Relaxed structures from a DFT study of InGaZnO4 (R3m) with W on 6.25% of the In sites (7.7×10²⁰ cm⁻³); crystal with Ga and Zn in separate layers, periodic array of neutral dopants, at the undoped r2SCAN lattice

They can include metastable forms, forms that only their symmetry keeps from distorting, and reference structures, such as a clean host or a free molecule. Many lattices were held, and may come from another functional.

A doped cell (16 Ga, 15 In, 64 O, 1 W and 16 Zn atoms, net moment 2.4 μB), relaxed in r2SCAN on the undoped crystal's lattice:
112
Lattice="-6.6213 3.8228 8.5883 6.6213 3.8228 8.5883 0 7.6456 -8.5883" pbc="T T T"
O -0.01 7.634 -6.049
O 0.006 3.825 -4.111
O -1.743 6.741 -4.075
O 1.657 6.683 -4.111
O -3.311 9.456 -4.075
O -0.006 9.553 -4.101
O 3.311 9.553 -4.111
In 0.011 7.644 -3.049
O -0.012 5.741 -1.989
O -1.731 8.558 -2.014
O 1.65 8.602 -1.983
Zn 1.652 2.865 -0.004
Zn -0.001 5.735 -0.012
Zn 3.311 5.739 -0.004
Zn -1.664 8.596 -0.017
Zn 1.657 8.604 -0.017
O -1.662 4.776 0.544
O -0.002 7.653 0.544
O -4.972 10.508 0.544
O -1.65 10.508 0.544
O 1.65 10.51 0.545
O 4.972 10.51 0.545
O -0.009 1.906 0.564
O 1.653 4.78 0.551
O -3.311 7.646 0.555
O 3.311 7.656 0.564
Ga -0.006 1.908 2.53
O -1.67 2.865 2.539
O 1.651 2.865 2.511
Ga -1.66 4.781 2.52
Ga 1.653 4.78 2.523
O -3.311 5.737 2.505
O -0.005 5.737 2.499
O 3.311 5.739 2.511
Ga -3.311 7.646 2.529
Ga -0.004 7.648 2.52
Ga 3.311 7.652 2.53
O -4.963 8.6 2.505
O -1.658 8.6 2.505
O 1.65 8.615 2.539
O 4.971 8.615 2.539
Ga -4.966 10.508 2.52
Ga -1.655 10.508 2.52
Ga 1.664 10.518 2.517
Ga 4.957 10.518 2.517
O -3.311 11.463 2.499
O 0.01 11.457 2.539
O 3.311 11.468 2.451
O -4.961 4.783 4.477
O -1.66 4.783 4.477
O 1.652 4.781 4.477
O 4.97 4.781 4.477
O -3.311 7.646 4.483
O -0.006 7.648 4.477
O 3.311 7.653 4.487
O -1.657 10.506 4.477
O 1.743 10.563 4.513
O 0.006 13.376 4.487
In -1.652 2.878 5.54
In 1.659 2.869 5.548
In -0.001 5.735 5.549
In 3.311 5.73 5.548
In 1.648 8.593 5.54
In 4.973 8.593 5.54
In -3.311 11.467 5.549
In -0.011 11.466 5.54
In -3.311 5.738 5.557
In -4.962 8.599 5.557
In -1.659 8.599 5.557
W 3.311 11.468 5.567
O -3.311 3.809 6.6
O -0.002 3.818 6.605
O 3.311 3.823 6.608
O -4.97 6.688 6.615
O -1.651 6.688 6.615
O 1.658 6.694 6.605
O 4.963 6.694 6.605
O -3.311 9.562 6.615
O 0.012 9.564 6.6
O 3.311 9.644 6.574
O -1.65 12.425 6.605
O 1.731 12.381 6.574
Zn -3.311 3.822 8.576
Zn 0.003 3.823 8.572
Zn 3.311 3.823 8.578
Zn -1.652 6.688 8.584
Zn 1.657 6.687 8.572
Zn 4.964 6.687 8.572
Zn 0.001 9.558 8.576
Zn 3.311 9.567 8.571
Zn -1.657 12.427 8.572
Zn 1.664 12.419 8.571
O -3.311 5.732 9.139
O 3.311 5.741 9.134
O -1.653 8.602 9.139
O 1.662 8.599 9.132
O 0.002 11.476 9.132
O 0.009 5.729 9.152
Ga -3.311 5.732 11.111
Ga 0.006 5.731 11.118
Ga 3.311 5.724 11.105
O -1.651 6.687 11.099
O 1.67 6.687 11.127
Ga -1.653 8.602 11.111
Ga 1.66 8.604 11.109
O 0.005 9.56 11.087
Ga 0.004 11.471 11.109
In -1.659 6.692 14.136
In 1.652 6.701 14.128
In 0.001 9.558 14.137
O 0.002 7.641 15.193
Zn -0.003 7.646 17.16

A doped cell (16 Ga, 15 In, 64 O, 1 W and 16 Zn atoms), relaxed in r2SCAN on the undoped crystal's lattice:
112
Lattice="-6.6213 3.8228 8.5883 6.6213 3.8228 8.5883 0 7.6456 -8.5883" pbc="T T T"
O -0.019 7.626 -6.022
O 0.017 3.827 -4.112
O 1.66 6.673 -4.112
O -1.809 6.779 -4.063
O -3.311 9.379 -4.063
O -0.021 9.545 -4.091
O 3.311 9.55 -4.112
In 0.021 7.639 -3.062
O -0.031 5.752 -1.997
O -1.792 8.523 -2.008
O 1.645 8.599 -1.99
Zn 1.647 2.862 0.006
Zn -3.311 5.747 0.01
Zn 0 5.734 -0.011
Zn 3.311 5.743 0.006
Zn -4.955 8.595 0.01
Zn -1.666 8.595 0.01
Zn 1.658 8.602 -0.03
O -1.662 4.77 0.539
O 0.004 7.655 0.539
O -4.976 10.511 0.539
O -1.645 10.511 0.539
O 1.642 10.505 0.532
O 4.979 10.505 0.532
O -0.019 1.901 0.572
O 1.653 4.78 0.552
O -3.311 7.646 0.559
O 3.311 7.667 0.572
O 3.311 11.468 2.409
Ga -0.013 1.904 2.532
O 1.643 2.86 2.516
Ga -1.661 4.781 2.519
Ga 1.653 4.78 2.524
O -3.311 5.737 2.489
O -0.007 5.738 2.495
O 3.311 5.748 2.516
Ga -3.311 7.646 2.539
Ga -0.005 7.649 2.519
Ga 3.311 7.66 2.532
O -4.964 8.6 2.489
O -1.658 8.6 2.489
Ga -4.967 10.506 2.519
Ga -1.655 10.506 2.519
Ga 1.67 10.521 2.493
Ga 4.952 10.521 2.493
O -3.311 11.46 2.495
O -1.681 2.86 2.566
O 1.648 8.627 2.566
O 4.973 8.627 2.566
O 0.019 11.449 2.566
O -4.954 4.791 4.476
O -1.668 4.791 4.476
O 1.65 4.782 4.477
O 4.972 4.782 4.477
O -3.311 7.646 4.488
O -0.017 7.65 4.476
O 3.311 7.67 4.498
O -1.66 10.496 4.476
O 1.809 10.601 4.525
O 0.021 13.368 4.498
In -1.65 2.889 5.526
In 1.66 2.87 5.546
In -0.003 5.736 5.547
In 3.311 5.728 5.546
In 1.639 8.586 5.526
In 4.982 8.586 5.526
In -3.311 11.465 5.547
In -0.021 11.462 5.526
In -3.311 5.742 5.572
In -4.959 8.597 5.572
In -1.662 8.597 5.572
W 3.311 11.468 5.595
O -3.311 3.787 6.592
O -0.007 3.815 6.598
O 3.311 3.823 6.605
O -4.974 6.686 6.625
O -1.648 6.686 6.625
O 1.659 6.7 6.598
O 4.962 6.7 6.598
O -3.311 9.566 6.625
O 0.031 9.575 6.592
O 3.311 9.714 6.58
O 1.792 12.345 6.58
O -1.645 12.422 6.598
Zn -3.311 3.823 8.577
Zn 0.002 3.825 8.558
Zn 3.311 3.823 8.572
Zn -1.647 6.685 8.595
Zn 1.654 6.687 8.558
Zn 4.967 6.687 8.558
Zn 0 9.557 8.577
Zn -1.658 12.425 8.558
O -3.311 5.731 9.141
O 3.311 5.749 9.12
O -1.653 8.603 9.141
O 1.662 8.593 9.127
O -0.004 11.478 9.127
O 0.019 5.723 9.161
Ga -3.311 5.731 11.112
Ga 0.013 5.727 11.121
Ga 3.311 5.718 11.081
O -1.643 6.683 11.104
Ga -1.653 8.603 11.112
Ga 1.661 8.604 11.108
O 0.007 9.561 11.083
Ga 0.005 11.472 11.108
O 1.681 6.683 11.154
In -1.66 6.693 14.134
In 1.65 6.712 14.114
In 0.003 9.559 14.135
O 0.007 7.637 15.187
Zn -0.002 7.648 17.147
